Relaxed structures: LaYAl2O6

In LaYAl2O6, every La atom was replaced by Sc or Lu. Each began in the structure of LaYAl2O6, and the atoms and the lattice relaxed within its symmetry.

LuYAl2O6 (Fm-3m), held on the lattice of LaYAl2O6, relaxed in PBEsol (VASP):
{"group": "Fm-3m", "cell": {"a": 7.453}, "sites": [["Al", "8c", 0.25, 0.25, 0.25], ["Lu", "4b", 0, 0, 0.5], ["O", "24d", 0, 0.25, 0.25], ["Y", "4a", 0, 0, 0]]}
